Relaxed structures: Sc2PbSnO6

In Sc2PbSnO6, every Sc atom was replaced by Al, Ti or Bi. Each began in the structure of Sc2PbSnO6, and the atoms and the lattice relaxed within its symmetry.

Sc2PbSnO6 (Pmm2), unstable to distortion according to a learned potential, relaxed in LAK (VASP):
{"group": "Pmm2", "cell": {"a": 3.562, "b": 7.639, "c": 6.092}, "sites": [["O", "1a", 0, 0, 0.2667], ["O", "1b", 0, 0.5, 0.0213], ["O", "1c", 0.5, 0, 0.7665], ["O", "1d", 0.5, 0.5, 0.6699], ["O", "2g", 0, 0.2466, 0.7073], ["Pb", "1b", 0, 0.5, 0.437], ["Sc", "2h", 0.5, 0.2967, 0.8782], ["Sn", "1a", 0, 0, 0.5837]]}

Sc2PbSnO6 (Pmm2), unstable to distortion according to a learned potential, relaxed in PBE (SIESTA):
{"group": "Pmm2", "cell": {"a": 3.589, "b": 7.683, "c": 6.113}, "sites": [["O", "1a", 0, 0, 0.2611], ["O", "1b", 0, 0.5, 0.0284], ["O", "1c", 0.5, 0, 0.7714], ["O", "1d", 0.5, 0.5, 0.6735], ["O", "2g", 0, 0.2492, 0.7116], ["Pb", "1b", 0, 0.5, 0.4308], ["Sc", "2h", 0.5, 0.2967, 0.8745], ["Sn", "1a", 0, 0, 0.5788]]}

Al2PbSnO6 (Pmm2), unstable to distortion according to a learned potential, relaxed in PBE (SIESTA):
{"group": "Pmm2", "cell": {"a": 3.015, "b": 9.086, "c": 6.806}, "sites": [["Al", "2h", 0.5, 0.3555, 0.7714], ["O", "1a", 0, 0, 0.4411], ["O", "1b", 0, 0.5, 0.9191], ["O", "1c", 0.5, 0, 0.9208], ["O", "1d", 0.5, 0.5, 0.5857], ["O", "2g", 0, 0.2472, 0.7465], ["Pb", "1b", 0, 0.5, 0.283], ["Sn", "1a", 0, 0, 0.7304]]}

Ti2PbSnO6 (Pmm2), spin-polarized, unstable to distortion according to a learned potential, relaxed in PBE (SIESTA):
{"group": "Pmm2", "cell": {"a": 3.105, "b": 9.292, "c": 7.119}, "sites": [["O", "1a", 0, 0, 0.421], ["O", "1b", 0, 0.5, 0.935], ["O", "1c", 0.5, 0, 0.868], ["O", "1d", 0.5, 0.5, 0.6154], ["O", "2g", 0, 0.2537, 0.7464], ["Pb", "1b", 0, 0.5, 0.2871], ["Sn", "1a", 0, 0, 0.6884], ["Ti", "2h", 0.5, 0.3596, 0.8041]]}

Bi2PbSnO6 (Pmm2), unstable to distortion according to a learned potential, relaxed in LAK (VASP):
{"group": "Pmm2", "cell": {"a": 3.814, "b": 7.771, "c": 5.941}, "sites": [["Bi", "2h", 0.5, 0.2752, 0.9272], ["O", "1a", 0, 0, 0.2159], ["O", "1b", 0, 0.5, 0.0451], ["O", "1c", 0.5, 0, 0.683], ["O", "1d", 0.5, 0.5, 0.7011], ["O", "2g", 0, 0.2357, 0.7018], ["Pb", "1b", 0, 0.5, 0.4695], ["Sn", "1a", 0, 0, 0.5435]]}

Bi2PbSnO6 (Pmm2), unstable to distortion according to a learned potential, relaxed in PBE (SIESTA):
{"group": "Pmm2", "cell": {"a": 3.85, "b": 7.862, "c": 5.953}, "sites": [["Bi", "2h", 0.5, 0.2757, 0.9282], ["O", "1a", 0, 0, 0.212], ["O", "1b", 0, 0.5, 0.046], ["O", "1c", 0.5, 0, 0.7017], ["O", "1d", 0.5, 0.5, 0.6943], ["O", "2g", 0, 0.2381, 0.6992], ["Pb", "1b", 0, 0.5, 0.4648], ["Sn", "1a", 0, 0, 0.5423]]}

Al2PbSnO6 (Pmm2), held on the lattice of Sc2PbSnO6, relaxed in PBEsol (VASP):
{"group": "Pmm2", "cell": {"a": 3.522, "b": 7.515, "c": 5.953}, "sites": [["Al", "2h", 0.5, 0.3049, 0.8335], ["O", "1a", 0, 0, 0.286], ["O", "1b", 0, 0.5, 0.022], ["O", "1c", 0.5, 0, 0.7859], ["O", "1d", 0.5, 0.5, 0.6609], ["O", "2g", 0, 0.2487, 0.7469], ["Pb", "1b", 0, 0.5, 0.3967], ["Sn", "1a", 0, 0, 0.6036]]}

Al2PbSnO6 (Pmm2), held on the lattice of Sc2PbSnO6, relaxed in PBE (SIESTA):
{"group": "Pmm2", "cell": {"a": 3.588, "b": 7.683, "c": 6.114}, "sites": [["Al", "2h", 0.5, 0.3064, 0.831], ["O", "1a", 0, 0, 0.2914], ["O", "1b", 0, 0.5, 0.0213], ["O", "1c", 0.5, 0, 0.788], ["O", "1d", 0.5, 0.5, 0.6597], ["O", "2g", 0, 0.25, 0.7477], ["Pb", "1b", 0, 0.5, 0.3934], ["Sn", "1a", 0, 0, 0.6049]]}
